Relaxed structures: BaZnAsF

Films of BaZnAsF with (100) faces were cut to different thicknesses. Each has the bulk's composition, and bare surfaces. Indices refer to the conventional cell of the ordered crystal (P4/nmm). The in-plane lattice was held at the bulk's, and all atoms relaxed.

The (100) surface of BaZnAsF (P4/nmm), 4.2 Å film, relaxed in PBEsol (VASP):
8
Lattice="4.1959 0 0 0 9.3992 0 0 0 15.101" pbc="T T F"
As 0 3.48 6.2
F 2.098 8.992 6.549
Zn 2.098 4.672 6.692
Ba 0 7.737 7.099
Ba 2.098 1.662 8.002
Zn 0 4.727 8.409
F 0 0.407 8.552
As 2.098 5.919 8.901

The (100) surface of BaZnAsF (P4/nmm), 4.2 Å film, relaxed in LDA (SIESTA):
8
Lattice="4.1673 0 0 0 9.2344 0 0 0 15.101" pbc="T T F"
As 0 3.344 6.222
F 2.084 8.901 6.54
Zn 2.084 4.58 6.707
Ba 0 7.619 6.988
Ba 2.084 1.615 8.113
Zn 0 4.654 8.394
F 0 0.333 8.561
As 2.084 5.89 8.879

The (100) surface of BaZnAsF (P4/nmm), 6.3 Å film, relaxed in PBEsol (VASP):
12
Lattice="4.1959 0 0 0 9.3992 0 0 0 17.202" pbc="T T F"
As 0 3.49 6.335
F 2.098 9.181 6.484
Ba 0 7.84 6.566
Zn 2.098 4.586 6.787
F 0 0.017 8.601
Ba 2.098 1.534 8.601
Zn 0 4.636 8.601
As 2.098 6.38 8.601
Zn 2.098 4.586 10.415
Ba 0 7.84 10.636
F 2.098 9.181 10.718
As 0 3.49 10.867

The (100) surface of BaZnAsF (P4/nmm), 6.3 Å film, relaxed in LDA (SIESTA):
12
Lattice="4.1673 0 0 0 9.2344 0 0 0 17.202" pbc="T T F"
As 0 3.402 6.331
F 2.084 9.037 6.512
Ba 0 7.697 6.555
Zn 2.084 4.514 6.834
Ba 2.084 1.496 8.601
Zn 0 4.562 8.601
As 2.084 6.318 8.601
F 0 9.217 8.601
Zn 2.084 4.514 10.368
Ba 0 7.697 10.647
F 2.084 9.037 10.69
As 0 3.402 10.871

The (100) surface of BaZnAsF (P4/nmm), 8.4 Å film, relaxed in PBEsol (VASP):
16
Lattice="4.1959 0 0 0 9.3992 0 0 0 19.303" pbc="T T F"
As 0 3.584 6.402
F 2.098 8.98 6.381
Ba 0 7.639 6.621
Zn 2.098 4.663 6.887
Ba 2.098 1.427 8.35
F 0 9.307 8.536
Zn 0 4.73 8.682
As 2.098 6.353 8.77
As 0 3.046 10.533
Zn 2.098 4.669 10.621
F 2.098 0.092 10.767
Ba 0 7.973 10.953
Zn 0 4.736 12.416
Ba 2.098 1.76 12.682
F 0 0.419 12.922
As 2.098 5.815 12.901

The (100) surface of BaZnAsF (P4/nmm), 8.4 Å film, relaxed in LDA (SIESTA):
16
Lattice="4.1673 0 0 0 9.2344 0 0 0 19.303" pbc="T T F"
As 0 3.518 6.4
F 2.084 8.832 6.406
Ba 0 7.491 6.613
Zn 2.084 4.594 6.96
Ba 2.084 1.395 8.353
F 0 9.116 8.547
Zn 0 4.659 8.705
As 2.084 6.296 8.798
As 0 2.939 10.505
Zn 2.084 4.576 10.598
F 2.084 0.118 10.756
Ba 0 7.84 10.949
Zn 0 4.64 12.343
Ba 2.084 1.744 12.69
F 0 0.403 12.897
As 2.084 5.717 12.903
